Relaxed structures: Ba3Ca

One point defect at a time was put into Ba3Ca: Ba vacancy (site 1 of 3); Ca-on-Ba antisite (site 1 of 3). The perfect cell has 32 atoms. Its lattice was held, and the atoms relaxed.

Ba3Ca (C2/m), relaxed in PBEsol:
{"group": "C2/m", "cell": {"a": 8.411, "b": 8.411, "c": 12.874, "beta": 109.07}, "sites": [["Ba", "4e", 0.25, 0.25, 0], ["Ba", "4h", 0, 0.25, 0.5], ["Ba", "4i", 0.1245, 0, 0.2491], ["Ca", "4i", 0.1259, 0.5, 0.2519]]}

A neutral Ba vacancy (site 1 of 3) in Ba3Ca (C2/m), 32-atom cell, relaxed in PBEsol:
{"group": "P-1", "cell": {"a": 11.895, "b": 11.895, "c": 12.874, "alpha": 103.36, "beta": 103.36, "gamma": 90.0}, "sites": [["Ba", "1a", 0, 0, 0], ["Ba", "1d", 0.5, 0, 0], ["Ba", "1e", 0.5, 0.5, 0], ["Ba", "2i", 0.0618, 0.7986, 0.2473], ["Ba", "2i", 0.0622, 0.3264, 0.2447], ["Ba", "2i", 0.1234, 0.124, 0.4969], ["Ba", "2i", 0.1261, 0.6276, 0.5081], ["Ba", "2i", 0.2406, 0.7311, 0.9997], ["Ba", "2i", 0.2407, 0.2689, 0.9997], ["Ba", "2i", 0.3727, 0.373, 0.4938], ["Ba", "2i", 0.3749, 0.8763, 0.503], ["Ba", "2i", 0.438, 0.1884, 0.7529], ["Ba", "2i", 0.4394, 0.688, 0.7545], ["Ca", "2i", 0.1834, 0.9397, 0.7545], ["Ca", "2i", 0.1935, 0.4329, 0.7378], ["Ca", "2i", 0.3062, 0.0602, 0.2456], ["Ca", "2i", 0.3249, 0.5675, 0.2625]]}

A neutral Ca-on-Ba antisite (site 1 of 3) in Ba3Ca (C2/m), 32-atom cell, relaxed in PBEsol:
32
Lattice="-11.895 0 0 0 11.895 0 2.9738 2.9738 -12.1677" pbc="T T T"
Ba -5.996 14.805 -12.164
Ba -8.924 2.919 -9.17
Ba -8.918 8.977 -9.176
Ba -2.97 2.97 -9.143
Ca -5.964 5.948 -9.119
Ca 0.017 5.946 -9.125
Ba -2.976 8.925 -9.149
Ca -5.972 11.896 -9.119
Ca 0.025 11.896 -9.126
Ba -5.952 2.975 -6.084
Ba 0.004 2.973 -6.074
Ba -8.925 5.948 -6.094
Ba -2.97 5.946 -6.084
Ba -5.951 8.922 -6.082
Ba 0.004 8.921 -6.105
Ba -8.925 11.895 -6.063
Ba -2.97 11.895 -6.086
Ca -8.938 2.975 -3.043
Ca -2.957 2.973 -3.048
Ba -5.952 5.951 -3.025
Ba 0.003 6.002 -2.998
Ca -8.946 8.921 -3.042
Ca -2.949 8.921 -3.048
Ba -0.003 11.84 -2.991
Ba -5.945 11.891 -3.019
Ba -5.948 2.974 0
Ba 0 2.974 0
Ba -8.97 6.013 0.001
Ba -2.925 6.011 -0.003
Ba -5.948 8.921 0
Ca 0 8.921 0
Ba -2.925 11.83 -0.001
